Computed properties of AlIn5PAs5 (Pm)

AlIn5PAs5 was built from In6PAs5 (Pm; itself made from InAs by substitution) by replacing 16.7% of the In by Al in an ordered pattern.

Method
Structure relaxed by r2SCAN in the program VASP. Also run on that structure: the hybrid HSEsol (VASP). Relaxed separately: PBEsol (VASP).

Computing times, on virtual CPUs of a shared server
Method | k-points | One run
r2SCAN (VASP) | 4×6×3 | not given
r2SCAN (GPAW) | 4×6×3 | 11 min on 8 CPUs
PBEsol (VASP) | 4×6×3 | not given
SCAN (GPAW) | 4×6×3 | 12 min on 8 CPUs
HSEsol (VASP) | 2×4×2 | not given
One run is the wall time to compute the 12-atom cell from scratch, at fixed geometry with those k-points, plus any analysis of its bands, orbitals and charges, which differs between methods.

The formation energy's elemental references include orthorhombic P.

Structure
The crystal is monoclinic (Pm). Its primitive cell in POSCAR format:
AlIn5PAs5
1.0
0.0037 7.3463 0
0 0 4.2372
10.3993 0.0056 0
P As Al In
1 5 1 5
Direct
0.4841 0.5 0.0108
0.0157 0 0.0034
0.3368 0 0.316
0.6632 0 0.6739
0.8313 0.5 0.334
0.1703 0.5 0.6607
0.3393 0 0.0793
0.6626 0 0.4202
0.0031 0 0.7497
0.8265 0.5 0.0811
0.1711 0.5 0.4075
0.4959 0.5 0.7633

Al has 2 As at 2.46 to 2.51 and 2 P at 2.48 Å.

Stability
At 0 K, the machine-learned potential PET-MAD-S 1.6 finds no imaginary vibration in a supercell of 24 atoms. Its r2SCAN energy of mixing from In6PAs5 and Al6PAs5 in the Pm structure is +13 meV/atom.

Properties
Band gap (eV): r2SCAN gives 0.49, HSEsol gives 0.70, PBEsol gives 0.00
Formation energy (eV/atom): r2SCAN gives −0.416, PBEsol gives −0.225
Volume per atom (Å³): r2SCAN gives 26.98, PBEsol gives 26.77
Harmonic-mean electron mass (m_e): r2SCAN gives 0.040
Harmonic-mean hole mass (m_e): r2SCAN gives 0.10

In r2SCAN the gap is direct; the valence edge is mainly As p; the conduction edge is mainly In s and As s. The tight-binding model GFN1-xTB has no result, as it failed a test of convergence.